Relaxed structures: Sr3PdCu

Films of Sr3PdCu were cut with (010) or (100) faces. Each has the bulk's composition, and bare surfaces. Indices refer to the conventional cell of the ordered crystal (P21/m). The in-plane lattice was held at the bulk's, and all atoms relaxed.

Sr3PdCu (P21/m), relaxed in PBEsol:
{"group": "P2_1/m", "cell": {"a": 7.233, "b": 4.144, "c": 10.855, "beta": 102.71}, "sites": [["Cu", "2e", 0.4324, 0.25, 0.2806], ["Pd", "2e", 0.068, 0.25, 0.2221], ["Sr", "2e", 0.2279, 0.75, 0.0686], ["Sr", "2e", 0.2453, 0.25, 0.7535], ["Sr", "2e", 0.2602, 0.75, 0.4339]]}

Sr3PdCu (P21/m), relaxed in r2SCAN+rVV10:
{"group": "P2_1/m", "cell": {"a": 7.305, "b": 4.173, "c": 11.006, "beta": 103.39}, "sites": [["Cu", "2e", 0.432, 0.25, 0.2818], ["Pd", "2e", 0.0695, 0.25, 0.2207], ["Sr", "2e", 0.2291, 0.75, 0.0692], ["Sr", "2e", 0.2452, 0.25, 0.754], ["Sr", "2e", 0.2598, 0.75, 0.4337]]}

The (010) surface of Sr3PdCu (P21/m), 8.3 Å film, relaxed in r2SCAN:
20
Lattice="11.1071 -0.0569 0 -1.6637 7.1614 0 0 0 19.2165" pbc="T T F"
Sr 9.306 5.803 6.313
Sr 4.818 5.195 6.412
Sr 7.992 1.86 6.497
Cu 2.385 3.011 6.739
Pd 2.321 0.465 6.826
Pd 7.093 6.658 8.199
Cu 7.003 4.13 8.274
Sr 4.347 1.822 8.66
Sr 0.436 1.657 8.756
Sr 1.476 5.388 8.753
Sr 7.968 1.716 10.464
Sr 9.007 5.447 10.46
Sr 5.097 5.282 10.556
Cu 2.44 2.975 10.942
Pd 2.35 0.446 11.017
Pd 7.122 6.64 12.391
Cu 7.058 4.094 12.477
Sr 1.451 5.245 12.719
Sr 4.625 1.909 12.804
Sr 0.137 1.302 12.904

The (010) surface of Sr3PdCu (P21/m), 8.3 Å film, relaxed in PBEsol:
20
Lattice="10.8544 -0.001 0 -1.5904 7.0562 0 0 0 19.2165" pbc="T T F"
Sr 9.15 5.737 6.376
Sr 7.823 1.864 6.494
Sr 4.701 5.166 6.476
Cu 2.325 2.989 6.778
Pd 2.289 0.449 6.872
Pd 6.943 6.614 8.227
Cu 6.882 4.088 8.303
Sr 4.276 1.816 8.672
Sr 0.416 1.636 8.761
Sr 1.474 5.313 8.799
Sr 7.79 1.742 10.417
Sr 4.988 5.239 10.544
Sr 8.848 5.419 10.455
Cu 2.382 2.968 10.914
Pd 2.321 0.442 10.99
Pd 6.975 6.606 12.344
Cu 6.939 4.066 12.438
Sr 4.563 1.889 12.74
Sr 1.441 5.191 12.722
Sr 0.114 1.318 12.841

The (010) surface of Sr3PdCu (P21/m), 8.3 Å film, relaxed in r2SCAN+rVV10:
20
Lattice="11.007 -0.0626 0 -1.6527 7.1159 0 0 0 19.2165" pbc="T T F"
Sr 9.24 5.753 6.314
Sr 4.738 5.17 6.417
Sr 7.919 1.846 6.484
Pd 2.331 0.447 6.84
Cu 2.345 2.986 6.752
Pd 7.026 6.619 8.204
Cu 6.937 4.099 8.273
Sr 4.319 1.807 8.669
Sr 0.426 1.642 8.758
Sr 1.456 5.341 8.778
Sr 7.898 1.712 10.439
Sr 5.036 5.246 10.548
Sr 8.928 5.411 10.458
Cu 2.417 2.954 10.944
Pd 2.329 0.434 11.013
Pd 7.023 6.606 12.377
Cu 7.009 4.067 12.465
Sr 1.436 5.207 12.733
Sr 4.616 1.883 12.799
Sr 0.114 1.3 12.902

The (100) surface of Sr3PdCu (P21/m), 14.1 Å film, relaxed in r2SCAN:
20
Lattice="4.1989 0 0 0 11.1071 0 0 0 26.1575" pbc="T T F"
Cu 3.149 6.334 6.837
Sr 3.149 1.353 7.439
Sr 1.05 8.523 7.487
Sr 1.05 4.784 8.381
Pd 3.149 7.075 9.28
Pd 1.05 1.484 9.654
Sr 3.149 10.246 10.527
Sr 3.149 3.016 11.363
Sr 1.05 6.835 11.713
Cu 1.05 0.853 12.205
Cu 3.149 5.374 13.952
Sr 3.149 10.499 14.445
Sr 1.05 3.211 14.794
Sr 1.05 7.088 15.63
Pd 3.149 4.743 16.504
Pd 1.05 10.259 16.877
Sr 3.149 1.443 17.776
Sr 1.05 4.874 18.719
Sr 3.149 8.81 18.67
Cu 1.05 11 19.321

The (100) surface of Sr3PdCu (P21/m), 14.1 Å film, relaxed in PBEsol:
20
Lattice="4.1443 0 0 0 10.8544 0 0 0 26.1575" pbc="T T F"
Cu 3.108 6.156 6.918
Sr 3.108 1.346 7.48
Sr 1.036 8.33 7.571
Sr 1.036 4.654 8.479
Pd 3.108 6.908 9.36
Pd 1.036 1.445 9.673
Sr 3.108 10.009 10.537
Sr 3.108 2.963 11.393
Sr 1.036 6.691 11.751
Cu 1.036 0.819 12.223
Cu 3.108 5.266 13.934
Sr 3.108 10.249 14.406
Sr 1.036 3.122 14.764
Sr 1.036 6.93 15.62
Pd 3.108 4.641 16.485
Pd 1.036 10.032 16.798
Sr 3.108 1.431 17.678
Sr 3.108 8.61 18.586
Sr 1.036 4.739 18.678
Cu 1.036 10.784 19.24

The (100) surface of Sr3PdCu (P21/m), 14.1 Å film, relaxed in r2SCAN+rVV10:
20
Lattice="4.1726 0 0 0 11.007 0 0 0 26.1575" pbc="T T F"
Cu 3.129 6.252 6.871
Sr 3.129 1.36 7.442
Sr 1.043 8.449 7.497
Sr 1.043 4.737 8.433
Pd 3.129 7.015 9.309
Pd 1.043 1.485 9.664
Sr 3.129 10.157 10.524
Sr 3.129 3.004 11.382
Sr 1.043 6.79 11.739
Cu 1.043 0.843 12.212
Cu 3.129 5.328 13.946
Sr 3.129 10.388 14.418
Sr 1.043 3.166 14.775
Sr 1.043 7.021 15.633
Pd 3.129 4.686 16.494
Pd 1.043 10.163 16.848
Sr 3.129 1.434 17.724
Sr 1.043 4.811 18.716
Sr 3.129 8.728 18.66
Cu 1.043 10.926 19.287
